Relaxed structures: Zr2CoCu

In Zr2CoCu, every Zr atom was replaced by Ti, Nb or Ta. Each began in the structure of Zr2CoCu, and the atoms and the lattice relaxed within its symmetry.

Ti2CoCu (Pm), held on the lattice of Zr2CoCu, relaxed in PBEsol (GPAW):
{"group": "Pm", "cell": {"a": 3.28, "b": 4.054, "c": 5.188, "beta": 108.01}, "sites": [["Co", "1a", 0.9063, 0, 0.3116], ["Cu", "1b", 0.0772, 0.5, 0.6556], ["Ti", "1a", 0.6563, 0, 0.8155], ["Ti", "1b", 0.3602, 0.5, 0.2173]]}
